Relaxed structures: EuGa2Al2

Films of EuGa2Al2 with (100) faces were cut to different thicknesses. Each has the bulk's composition, and bare surfaces. The in-plane lattice was held at the bulk's, and all atoms relaxed.

EuGa2Al2 (I4/mmm), spin-polarized, relaxed in r2SCAN:
{"group": "I4/mmm", "cell": {"a": 4.276, "c": 10.905}, "sites": [["Al", "4d", 0, 0.5, 0.25], ["Eu", "2a", 0, 0, 0], ["Ga", "4e", 0, 0, 0.3861]]}

The (100) surface of EuGa2Al2 (I4/mmm), 4.2 Å film, spin-polarized, relaxed in PBEsol:
10
Lattice="4.2214 0 0 0 10.9034 0 0 0 15.1106" pbc="T T F"
Ga 2.111 1.288 6.419
Ga 2.111 9.615 6.419
Al 0 2.804 6.462
Al 0 8.099 6.462
Eu 2.111 5.452 6.662
Eu 0 0 8.449
Al 2.111 2.648 8.648
Al 2.111 8.256 8.648
Ga 0 4.163 8.692
Ga 0 6.74 8.692

The (100) surface of EuGa2Al2 (I4/mmm), 4.2 Å film, spin-polarized, relaxed in r2SCAN:
10
Lattice="4.2766 0 0 0 10.9039 0 0 0 15.1106" pbc="T T F"
Ga 2.138 1.267 6.423
Ga 2.138 9.637 6.423
Al 0 2.734 6.501
Eu 2.138 5.452 6.532
Al 0 8.17 6.501
Eu 0 0 8.579
Al 2.138 2.718 8.609
Al 2.138 8.186 8.609
Ga 0 4.185 8.688
Ga 0 6.719 8.688

The (100) surface of EuGa2Al2 (I4/mmm), 6.3 Å film, spin-polarized, relaxed in PBEsol:
15
Lattice="4.2214 0 0 0 10.9034 0 0 0 17.2212" pbc="T T F"
Ga 2.111 1.252 6.355
Al 0 2.711 6.432
Al 0 8.193 6.432
Ga 2.111 9.652 6.355
Eu 2.111 5.452 6.531
Eu 0 0 8.611
Al 2.111 2.572 8.611
Ga 0 4.18 8.611
Ga 0 6.723 8.611
Al 2.111 8.332 8.611
Eu 2.111 5.452 10.69
Al 0 2.711 10.789
Al 0 8.193 10.789
Ga 2.111 1.252 10.866
Ga 2.111 9.652 10.866

The (100) surface of EuGa2Al2 (I4/mmm), 6.3 Å film, spin-polarized, relaxed in r2SCAN:
15
Lattice="4.2766 0 0 0 10.9039 0 0 0 17.2212" pbc="T T F"
Ga 2.138 1.257 6.336
Ga 2.138 9.647 6.336
Al 0 2.666 6.447
Al 0 8.238 6.447
Eu 2.138 5.452 6.478
Eu 0 0 8.611
Al 2.138 2.584 8.611
Ga 0 4.174 8.611
Ga 0 6.73 8.611
Al 2.138 8.32 8.611
Eu 2.138 5.452 10.743
Al 0 2.666 10.774
Al 0 8.238 10.774
Ga 2.138 1.257 10.886
Ga 2.138 9.647 10.886

The (100) surface of EuGa2Al2 (I4/mmm), 8.4 Å film, spin-polarized, relaxed in PBEsol:
20
Lattice="4.2214 0 0 0 10.9034 0 0 0 19.3318" pbc="T T F"
Ga 2.111 1.256 6.365
Al 0 2.705 6.442
Al 0 8.199 6.442
Ga 2.111 9.647 6.365
Eu 2.111 5.452 6.536
Eu 0 0 8.589
Al 2.111 2.663 8.575
Ga 0 4.21 8.582
Ga 0 6.693 8.582
Al 2.111 8.24 8.575
Ga 2.111 1.242 10.75
Eu 2.111 5.452 10.743
Ga 2.111 9.662 10.75
Al 0 2.789 10.757
Al 0 8.115 10.757
Eu 0 0 12.795
Al 2.111 2.747 12.89
Al 2.111 8.156 12.89
Ga 0 4.195 12.966
Ga 0 6.708 12.966

The (100) surface of EuGa2Al2 (I4/mmm), 8.4 Å film, spin-polarized, relaxed in r2SCAN:
20
Lattice="4.2766 0 0 0 10.9039 0 0 0 19.3318" pbc="T T F"
Ga 2.138 1.26 6.347
Ga 2.138 9.644 6.347
Al 0 2.645 6.45
Eu 2.138 5.452 6.465
Al 0 8.259 6.45
Eu 0 0 8.596
Al 2.138 2.669 8.579
Ga 0 4.2 8.551
Ga 0 6.704 8.551
Al 2.138 8.235 8.579
Eu 2.138 5.452 10.736
Ga 2.138 1.252 10.781
Al 0 2.783 10.752
Al 0 8.121 10.752
Ga 2.138 9.652 10.781
Eu 0 0 12.866
Al 2.138 2.807 12.881
Al 2.138 8.097 12.881
Ga 0 4.192 12.985
Ga 0 6.712 12.985
